Relaxed structures: TaCo2Al

In TaCo2Al, one Co atom in 16 was replaced by Mn or Cu. All runs used one cell of 32 atoms, in which the atoms and the lattice relaxed.

TaCo2Al (Fm-3m), spin-polarized, relaxed in r2SCAN+rVV10:
{"group": "Fm-3m", "cell": {"a": 5.906}, "sites": [["Al", "4b", 0, 0, 0.5], ["Co", "8c", 0.25, 0.25, 0.25], ["Ta", "4a", 0, 0, 0]]}

Mn substituting for Co in TaCo2Al (Fm-3m), 1 in 16, spin-polarized, relaxed in r2SCAN (doubtful):
{"group": "F-43m", "cell": {"a": 11.843}, "sites": [["Al", "16e", 0.1247, 0.1247, 0.8753], ["Al", "16e", 0.125, 0.125, 0.375], ["Co", "4b", 0, 0, 0.5], ["Co", "4c", 0.25, 0.25, 0.25], ["Co", "4d", 0.25, 0.25, 0.75], ["Co", "24f", 0, 0, 0.2495], ["Co", "24g", 0.0007, 0.25, 0.75], ["Mn", "4a", 0, 0, 0], ["Ta", "16e", 0.1248, 0.1248, 0.1248], ["Ta", "16e", 0.1251, 0.1251, 0.6251]]}

Mn substituting for Co in TaCo2Al (Fm-3m), 1 in 16, spin-polarized, relaxed in PBEsol:
{"group": "F-43m", "cell": {"a": 11.774}, "sites": [["Al", "16e", 0.1248, 0.1248, 0.8752], ["Al", "16e", 0.1251, 0.1251, 0.3749], ["Co", "4b", 0, 0, 0.5], ["Co", "4c", 0.25, 0.25, 0.25], ["Co", "4d", 0.25, 0.25, 0.75], ["Co", "24f", 0, 0, 0.2496], ["Co", "24g", 0.0008, 0.25, 0.75], ["Mn", "4a", 0, 0, 0], ["Ta", "16e", 0.1245, 0.1245, 0.1245], ["Ta", "16e", 0.125, 0.125, 0.625]]}

Mn substituting for Co in TaCo2Al (Fm-3m), 1 in 16, spin-polarized, relaxed in r2SCAN+rVV10 (doubtful):
{"group": "F-43m", "cell": {"a": 11.813}, "sites": [["Al", "16e", 0.1247, 0.1247, 0.8753], ["Al", "16e", 0.125, 0.125, 0.375], ["Co", "4b", 0, 0, 0.5], ["Co", "4c", 0.25, 0.25, 0.25], ["Co", "4d", 0.25, 0.25, 0.75], ["Co", "24f", 0, 0, 0.2495], ["Co", "24g", 0.0007, 0.25, 0.75], ["Mn", "4a", 0, 0, 0], ["Ta", "16e", 0.1248, 0.1248, 0.1248], ["Ta", "16e", 0.1251, 0.1251, 0.6251]]}

Cu substituting for Co in TaCo2Al (Fm-3m), 1 in 16, spin-polarized, relaxed in r2SCAN:
{"group": "F-43m", "cell": {"a": 11.867}, "sites": [["Al", "16e", 0.1243, 0.1243, 0.3757], ["Al", "16e", 0.1257, 0.1257, 0.8743], ["Co", "4b", 0, 0, 0.5], ["Co", "4c", 0.25, 0.25, 0.25], ["Co", "4d", 0.25, 0.25, 0.75], ["Co", "24f", 0, 0, 0.2499], ["Co", "24g", 0.0002, 0.25, 0.75], ["Cu", "4a", 0, 0, 0], ["Ta", "16e", 0.1249, 0.1249, 0.6249], ["Ta", "16e", 0.1265, 0.1265, 0.1265]]}

Cu substituting for Co in TaCo2Al (Fm-3m), 1 in 16, spin-polarized, relaxed in PBEsol:
{"group": "F-43m", "cell": {"a": 11.792}, "sites": [["Al", "16e", 0.1245, 0.1245, 0.3755], ["Al", "16e", 0.1252, 0.1252, 0.8748], ["Co", "4b", 0, 0, 0.5], ["Co", "4c", 0.25, 0.25, 0.25], ["Co", "4d", 0.25, 0.25, 0.75], ["Co", "24f", 0, 0, 0.2507], ["Co", "24g", 0.0001, 0.25, 0.75], ["Cu", "4a", 0, 0, 0], ["Ta", "16e", 0.1248, 0.1248, 0.6248], ["Ta", "16e", 0.1261, 0.1261, 0.1261]]}

Cu substituting for Co in TaCo2Al (Fm-3m), 1 in 16, spin-polarized, relaxed in r2SCAN+rVV10:
{"group": "F-43m", "cell": {"a": 11.835}, "sites": [["Al", "16e", 0.1244, 0.1244, 0.3756], ["Al", "16e", 0.1255, 0.1255, 0.8745], ["Co", "4b", 0, 0, 0.5], ["Co", "4c", 0.25, 0.25, 0.25], ["Co", "4d", 0.25, 0.25, 0.75], ["Co", "24f", 0, 0, 0.2501], ["Co", "24g", 0.0002, 0.25, 0.75], ["Cu", "4a", 0, 0, 0], ["Ta", "16e", 0.1249, 0.1249, 0.6249], ["Ta", "16e", 0.1263, 0.1263, 0.1263]]}
